Relaxed structures: W2InGaO8

Hydrostatic pressure was applied to W2InGaO8. The atoms and the lattice relaxed at each pressure.

W2InGaO8 (Imm2), relaxed in HSE12:
{"group": "Imm2", "cell": {"a": 6.556, "b": 6.582, "c": 6.214}, "sites": [["Ga", "2b", 0, 0.5, 0.4954], ["In", "2a", 0, 0, 0.2471], ["O", "4c", 0.1999, 0, 0.5284], ["O", "4c", 0.2037, 0, 0.9756], ["O", "4d", 0, 0.3079, 0.7596], ["O", "4d", 0, 0.3125, 0.2446], ["W", "2a", 0, 0, 0.755], ["W", "2b", 0, 0.5, 0.0069]]}

W2InGaO8 (Imm2), at 1.5 GPa, relaxed in r2SCAN:
{"group": "Imm2", "cell": {"a": 6.574, "b": 6.578, "c": 6.241}, "sites": [["Ga", "2b", 0, 0.5, 0.0038], ["In", "2a", 0, 0, 0.75], ["O", "4c", 0.1873, 0.5, 0.2552], ["O", "4c", 0.1928, 0.5, 0.7438], ["O", "4d", 0, 0.2018, 0.4735], ["O", "4d", 0, 0.2031, 0.0231], ["W", "2a", 0, 0, 0.2412], ["W", "2b", 0, 0.5, 0.493]]}

W2InGaO8 (Imm2), at 1.5 GPa, relaxed in PBEsol:
{"group": "Imm2", "cell": {"a": 6.568, "b": 6.58, "c": 6.249}, "sites": [["Ga", "2b", 0, 0.5, 0.004], ["In", "2a", 0, 0, 0.75], ["O", "4c", 0.187, 0.5, 0.2565], ["O", "4c", 0.1934, 0.5, 0.7425], ["O", "4d", 0, 0.2022, 0.4727], ["O", "4d", 0, 0.2026, 0.0232], ["W", "2a", 0, 0, 0.2413], ["W", "2b", 0, 0.5, 0.4938]]}

W2InGaO8 (Imm2), at 1.5 GPa, relaxed in HSE06:
{"group": "Imm2", "cell": {"a": 6.556, "b": 6.58, "c": 6.22}, "sites": [["Ga", "2b", 0, 0.5, 0.4954], ["In", "2a", 0, 0, 0.2476], ["O", "4c", 0.2006, 0, 0.5276], ["O", "4c", 0.204, 0, 0.9761], ["O", "4d", 0, 0.3073, 0.76], ["O", "4d", 0, 0.3125, 0.2439], ["W", "2a", 0, 0, 0.756], ["W", "2b", 0, 0.5, 0.0066]]}

W2InGaO8 (Imm2), at 1.5 GPa, relaxed in HSE12:
{"group": "Imm2", "cell": {"a": 6.541, "b": 6.566, "c": 6.204}, "sites": [["Ga", "2b", 0, 0.5, 0.4955], ["In", "2a", 0, 0, 0.2471], ["O", "4c", 0.2, 0, 0.5282], ["O", "4c", 0.204, 0, 0.9759], ["O", "4d", 0, 0.3078, 0.7594], ["O", "4d", 0, 0.3123, 0.2448], ["W", "2a", 0, 0, 0.755], ["W", "2b", 0, 0.5, 0.0067]]}

W2InGaO8 (Imm2), at 3 GPa, relaxed in r2SCAN:
{"group": "Imm2", "cell": {"a": 6.558, "b": 6.563, "c": 6.231}, "sites": [["Ga", "2b", 0, 0.5, 0.0037], ["In", "2a", 0, 0, 0.75], ["O", "4c", 0.1874, 0.5, 0.2549], ["O", "4c", 0.1927, 0.5, 0.7442], ["O", "4d", 0, 0.2018, 0.4736], ["O", "4d", 0, 0.2034, 0.0228], ["W", "2a", 0, 0, 0.2411], ["W", "2b", 0, 0.5, 0.4931]]}

W2InGaO8 (Imm2), at 3 GPa, relaxed in PBEsol:
{"group": "Imm2", "cell": {"a": 6.55, "b": 6.564, "c": 6.239}, "sites": [["Ga", "2b", 0, 0.5, 0.0038], ["In", "2a", 0, 0, 0.7499], ["O", "4c", 0.1872, 0.5, 0.2562], ["O", "4c", 0.1933, 0.5, 0.7431], ["O", "4d", 0, 0.2021, 0.4729], ["O", "4d", 0, 0.203, 0.0229], ["W", "2a", 0, 0, 0.2412], ["W", "2b", 0, 0.5, 0.4939]]}

W2InGaO8 (Imm2), at 3 GPa, relaxed in HSE06:
{"group": "Imm2", "cell": {"a": 6.541, "b": 6.564, "c": 6.21}, "sites": [["Ga", "2b", 0, 0.5, 0.4957], ["In", "2a", 0, 0, 0.2476], ["O", "4c", 0.2006, 0, 0.5274], ["O", "4c", 0.2042, 0, 0.9764], ["O", "4d", 0, 0.3074, 0.7596], ["O", "4d", 0, 0.3124, 0.2441], ["W", "2a", 0, 0, 0.756], ["W", "2b", 0, 0.5, 0.0066]]}

W2InGaO8 (Imm2), at 3 GPa, relaxed in HSE12:
{"group": "Imm2", "cell": {"a": 6.527, "b": 6.551, "c": 6.194}, "sites": [["Ga", "2b", 0, 0.5, 0.4957], ["In", "2a", 0, 0, 0.2471], ["O", "4c", 0.2, 0, 0.528], ["O", "4c", 0.2043, 0, 0.9761], ["O", "4d", 0, 0.3078, 0.759], ["O", "4d", 0, 0.3122, 0.2451], ["W", "2a", 0, 0, 0.755], ["W", "2b", 0, 0.5, 0.0067]]}

W2InGaO8 (Imm2), at 4.5 GPa, relaxed in r2SCAN:
{"group": "Imm2", "cell": {"a": 6.542, "b": 6.548, "c": 6.222}, "sites": [["Ga", "2b", 0, 0.5, 0.0036], ["In", "2a", 0, 0, 0.75], ["O", "4c", 0.1876, 0.5, 0.2547], ["O", "4c", 0.1927, 0.5, 0.7447], ["O", "4d", 0, 0.2018, 0.4737], ["O", "4d", 0, 0.2037, 0.0225], ["W", "2a", 0, 0, 0.241], ["W", "2b", 0, 0.5, 0.4932]]}

W2InGaO8 (Imm2), at 4.5 GPa, relaxed in PBEsol:
{"group": "Imm2", "cell": {"a": 6.532, "b": 6.549, "c": 6.228}, "sites": [["Ga", "2b", 0, 0.5, 0.0037], ["In", "2a", 0, 0, 0.7498], ["O", "4c", 0.1873, 0.5, 0.2559], ["O", "4c", 0.1932, 0.5, 0.7437], ["O", "4d", 0, 0.2021, 0.473], ["O", "4d", 0, 0.2033, 0.0226], ["W", "2a", 0, 0, 0.241], ["W", "2b", 0, 0.5, 0.494]]}

W2InGaO8 (Imm2), at 4.5 GPa, relaxed in HSE06:
{"group": "Imm2", "cell": {"a": 6.527, "b": 6.549, "c": 6.2}, "sites": [["Ga", "2b", 0, 0.5, 0.4959], ["In", "2a", 0, 0, 0.2477], ["O", "4c", 0.2006, 0, 0.5273], ["O", "4c", 0.2045, 0, 0.9766], ["O", "4d", 0, 0.3074, 0.7592], ["O", "4d", 0, 0.3122, 0.2443], ["W", "2a", 0, 0, 0.7561], ["W", "2b", 0, 0.5, 0.0065]]}

W2InGaO8 (Imm2), at 4.5 GPa, relaxed in HSE12:
{"group": "Imm2", "cell": {"a": 6.513, "b": 6.536, "c": 6.185}, "sites": [["Ga", "2b", 0, 0.5, 0.4959], ["In", "2a", 0, 0, 0.2471], ["O", "4c", 0.2, 0, 0.5278], ["O", "4c", 0.2045, 0, 0.9763], ["O", "4d", 0, 0.3078, 0.7587], ["O", "4d", 0, 0.3121, 0.2452], ["W", "2a", 0, 0, 0.7551], ["W", "2b", 0, 0.5, 0.0066]]}

W2InGaO8 (Imm2), at 6 GPa, relaxed in r2SCAN:
{"group": "Imm2", "cell": {"a": 6.526, "b": 6.533, "c": 6.212}, "sites": [["Ga", "2b", 0, 0.5, 0.0035], ["In", "2a", 0, 0, 0.7499], ["O", "4c", 0.1877, 0.5, 0.2545], ["O", "4c", 0.1926, 0.5, 0.7452], ["O", "4d", 0, 0.2018, 0.4738], ["O", "4d", 0, 0.204, 0.0223], ["W", "2a", 0, 0, 0.2409], ["W", "2b", 0, 0.5, 0.4933]]}

W2InGaO8 (Imm2), at 6 GPa, relaxed in PBEsol:
{"group": "Imm2", "cell": {"a": 6.516, "b": 6.533, "c": 6.218}, "sites": [["Ga", "2b", 0, 0.5, 0.0036], ["In", "2a", 0, 0, 0.7497], ["O", "4c", 0.1875, 0.5, 0.2556], ["O", "4c", 0.1931, 0.5, 0.7443], ["O", "4d", 0, 0.2021, 0.4731], ["O", "4d", 0, 0.2036, 0.0223], ["W", "2a", 0, 0, 0.2409], ["W", "2b", 0, 0.5, 0.4941]]}

W2InGaO8 (Imm2), at 6 GPa, relaxed in HSE06:
{"group": "Imm2", "cell": {"a": 6.513, "b": 6.534, "c": 6.191}, "sites": [["Ga", "2b", 0, 0.5, 0.4961], ["In", "2a", 0, 0, 0.2477], ["O", "4c", 0.2006, 0, 0.5271], ["O", "4c", 0.2047, 0, 0.9768], ["O", "4d", 0, 0.3075, 0.7588], ["O", "4d", 0, 0.3121, 0.2446], ["W", "2a", 0, 0, 0.7561], ["W", "2b", 0, 0.5, 0.0065]]}

W2InGaO8 (Imm2), at 6 GPa, relaxed in HSE12:
{"group": "Imm2", "cell": {"a": 6.499, "b": 6.521, "c": 6.176}, "sites": [["Ga", "2b", 0, 0.5, 0.4961], ["In", "2a", 0, 0, 0.2471], ["O", "4c", 0.2, 0, 0.5276], ["O", "4c", 0.2047, 0, 0.9765], ["O", "4d", 0, 0.3079, 0.7584], ["O", "4d", 0, 0.312, 0.2454], ["W", "2a", 0, 0, 0.7551], ["W", "2b", 0, 0.5, 0.0066]]}
